Relaxed structures: HfZrO4

Films of HfZrO4 with (100) faces were cut to different thicknesses. Each has the bulk's composition, and bare surfaces. Indices refer to the conventional cell of the ordered crystal (Cmmm). On the tetragonal axes of the simpler crystal in which Zr and Hf aren't told apart, (100) is of the type {110}. The in-plane lattice was held at the bulk's, and all atoms relaxed.

The (100) surface of HfZrO4 (Cmmm), 3.5 Å film, relaxed in PBE (GPAW):
6
Lattice="3.2479 0 0 0 6.9196 0 0 0 15.697" pbc="T T F"
O 1.624 3.46 6.566
Hf 1.624 0 7.849
O 0 1.25 7.849
Zr 0 3.46 7.849
O 0 5.67 7.849
O 1.624 3.46 9.131

The (100) surface of HfZrO4 (Cmmm), 6.9 Å film, relaxed in PBE (GPAW):
12
Lattice="3.2479 0 0 0 6.9196 0 0 0 19.1501" pbc="T T F"
O 1.624 3.46 6.392
Zr 0 3.46 7.497
O 0 1.302 7.752
O 0 5.618 7.752
Hf 1.624 0 8.127
O 1.624 3.46 9.09
O 1.624 0 10.06
Hf 1.624 3.46 11.023
O 0 2.158 11.398
O 0 4.762 11.398
Zr 0 0 11.654
O 1.624 0 12.758

The (100) surface of HfZrO4 (Cmmm), 10.4 Å film, relaxed in PBE (GPAW):
18
Lattice="3.2479 0 0 0 6.9196 0 0 0 22.6032" pbc="T T F"
O 1.624 3.46 6.553
O 0 1.274 7.684
Zr 0 3.46 7.685
O 0 5.645 7.684
Hf 1.624 0 7.961
O 1.624 3.46 9.224
O 1.624 0 9.948
Zr 0 0 11.302
O 0 2.065 11.302
Hf 1.624 3.46 11.302
O 0 4.854 11.302
O 1.624 0 12.655
O 1.624 3.46 13.379
Hf 1.624 0 14.642
O 0 1.274 14.92
Zr 0 3.46 14.918
O 0 5.645 14.92
O 1.624 3.46 16.05

The (100) surface of HfZrO4 (Cmmm), 13.8 Å film, relaxed in PBE (GPAW):
24
Lattice="3.2479 0 0 0 6.9196 0 0 0 26.0562" pbc="T T F"
O 1.624 3.46 6.42
Zr 0 3.46 7.538
O 0 1.286 7.707
O 0 5.634 7.707
Hf 1.624 0 8.05
O 1.624 3.46 9.102
O 1.624 0 10.012
Hf 1.624 3.46 11.093
O 0 2.102 11.272
O 0 4.817 11.272
Zr 0 0 11.478
O 1.624 0 12.715
O 1.624 3.46 13.341
Zr 0 3.46 14.578
O 0 1.358 14.784
O 0 5.562 14.784
Hf 1.624 0 14.963
O 1.624 3.46 16.044
O 1.624 0 16.955
Hf 1.624 3.46 18.007
O 0 2.174 18.349
O 0 4.745 18.349
Zr 0 0 18.519
O 1.624 0 19.636
